Computed properties of RbKCd2As2 (P-3m1)

The starting structure is a calculated one from the Alexandria database (agm004743832).

We optimised the atoms and lattice with plane-wave HSE06 in our DFT code, keeping the symmetry. We then ran r2SCAN+SOC (our DFT code) on the result. For comparison we relaxed it with r2SCAN (our DFT code) and the machine-learned potential MACE-MPA-0.

Computing times, on virtual CPUs of a shared AMD EPYC server
Method | k-points | One run
HSE06 (our DFT code) | 6×6×2 | 50 s on 2 CPUs
HSE06 (VASP) | 5×5×2 | not given
r2SCAN (our DFT code) | 6×6×2 | 22 s on 1 CPU
r2SCAN+SOC (our DFT code) | 6×6×2 | 37 s on 1 CPU
mBEEF (VASP) | 6×6×2 | not given
HISS (our DFT code) | 5×5×2 | 40 s on 2 CPUs
MACE-MPA-0 | n/a | under 1 s on 1 CPU
One run is the wall time to compute the 6-atom cell from scratch, at fixed geometry with those k-points, plus any analysis of its bands, orbitals and charges, which differs between methods. Semilocal runs correct the energies, forces and stresses of HSE06 (VASP) and HISS (our DFT code) for a coarse k-mesh, and a single run's time leaves them out.

Trigonal, P-3m1 (No. 164), with a = 4.553 Å, c = 10.547 Å
K 1b (0, 0, 1/2)
As 2d (2/3, 1/3, 0.2578)
Rb 1a (0, 0, 0)
Cd 2d (1/3, 2/3, 0.2604)

Property | Method and value
Band gap (eV) | HSE06 gives 0.40, r2SCAN gives 0.18, r2SCAN+SOC gives 0.06
Formation energy (eV/atom) | HSE06 gives −0.475, r2SCAN gives −0.533, MACE-MPA-0 gives −0.404
Volume per atom (Å³) | HSE06 gives 31.56, r2SCAN gives 31.01, MACE-MPA-0 gives 32.24
Bulk modulus (GPa) | MACE-MPA-0 gives 27
Shear modulus (GPa) | MACE-MPA-0 gives 15
Debye temperature from elasticity (K) | MACE-MPA-0 gives 192
Highest TO phonon at Γ (cm⁻¹) | MACE-MPA-0 gives 183

In HSE06 the gap is direct; the valence edge is mainly As p; the conduction edge is mainly As s and Cd s. The hybrid HISS in our DFT code disagrees on the band gap, giving 0.70 eV.

At 0 K, PBEsol in our DFT code finds no imaginary vibration at the zone centre.